Relaxed structures: TiSnS4

One point defect at a time was put into TiSnS4: Ti vacancy; S-on-Sn antisite. The perfect cell has 24 atoms. Its lattice was held, and the atoms relaxed.

TiSnS4 (P2221), relaxed in PBEsol (VASP):
{"group": "P222_1", "cell": {"a": 5.52, "b": 10.035, "c": 5.493}, "sites": [["S", "2a", 0.267, 0, 0.5], ["S", "2b", 0.252, 0.5, 0.5], ["S", "4e", 0.2661, 0.2617, 0.9954], ["Sn", "2c", 0, 0.1319, 0.25], ["Ti", "2d", 0.5, 0.3838, 0.25]]}

A neutral Ti vacancy in TiSnS4 (P2221), 24-atom cell, relaxed in PBEsol (VASP):
23
Lattice="-5.5204 0 -5.4929 5.5204 0 -5.4929 0 -10.0349 0" pbc="T T T"
Sn 0.047 -8.441 -9.547
S -1.509 -7.012 -8.365
S 1.396 -5.489 -8.411
S -1.412 -2.743 -8.309
S 1.472 -9.788 -8.057
Sn 0.137 -1.463 -7.016
Ti -2.809 -3.808 -6.822
S 2.665 -2.765 -6.125
S 3.225 -4.744 -5.951
S -3.933 -7.686 -5.702
S 1.288 -7.372 -5.487
S -1.445 -4.854 -5.438
S -4.086 -2.623 -5.353
S 4.082 -9.947 -5.24
S -1.162 -0.626 -5.174
Ti -2.737 -6.381 -4.232
Ti 2.462 -5.965 -4.145
Sn 0.059 -8.847 -4.044
S -1.535 -7.664 -2.716
S 1.174 -4.879 -2.673
S 1.583 -0.13 -2.699
S -1.851 -2.266 -2.35
Sn 0.051 -1.158 -1.172

A neutral S-on-Sn antisite in TiSnS4 (P2221), 24-atom cell, relaxed in PBEsol (VASP):
24
Lattice="-5.5204 0 -5.4929 5.5204 0 -5.4929 0 -10.0349 0" pbc="T T T"
S 0 -9.054 -9.613
S 1.285 -0.197 -8.548
S 1.454 -5.06 -8.278
S -1.49 -2.923 -8.215
S -1.922 -6.702 -7.487
Ti -2.76 -4.286 -6.866
Ti 2.76 -3.84 -6.866
Sn -0.104 -1.438 -6.94
S -3.599 -6.702 -6.245
S -1.504 -0.033 -5.552
S 4.066 -5.06 -5.454
S -4.031 -2.923 -5.517
S 1.512 -2.532 -5.517
S 1.54 -7.553 -5.439
S 4.236 -0.197 -5.184
S -1.232 -4.636 -5.09
Ti -2.601 -6.09 -4.176
Sn 0 -8.839 -4.12
Ti 2.601 -6.09 -4.063
S 1.232 -4.636 -3.149
S -1.54 -7.553 -2.8
S -1.512 -2.532 -2.723
S 1.504 -0.033 -2.687
Sn 0.104 -1.438 -1.299

A neutral S-on-Sn antisite in TiSnS4 (P2221), 24-atom cell, relaxed in r2SCAN (VASP):
24
Lattice="-5.6659 0 -5.6441 5.6659 0 -5.6441 0 -10.1105 0" pbc="T T T"
S 0 -9.168 -9.877
S 1.255 -0.224 -8.767
S 1.591 -5.106 -8.525
S -1.537 -2.909 -8.379
S -2.024 -6.742 -7.713
Ti -2.833 -4.289 -7.055
Ti 2.833 -3.862 -7.055
Sn -0.114 -1.44 -7.131
S -3.641 -6.742 -6.397
S 1.529 -2.542 -5.754
S -4.129 -2.909 -5.732
S -1.474 -0.04 -5.703
S 4.075 -5.106 -5.585
S 1.569 -7.633 -5.502
S -1.28 -4.668 -5.274
S 4.411 -0.224 -5.343
Ti -2.623 -6.123 -4.316
Sn 0 -8.931 -4.233
Ti 2.623 -6.123 -4.151
S 1.28 -4.668 -3.192
S -1.569 -7.633 -2.964
S 1.474 -0.04 -2.763
S -1.529 -2.542 -2.712
Sn 0.114 -1.44 -1.335
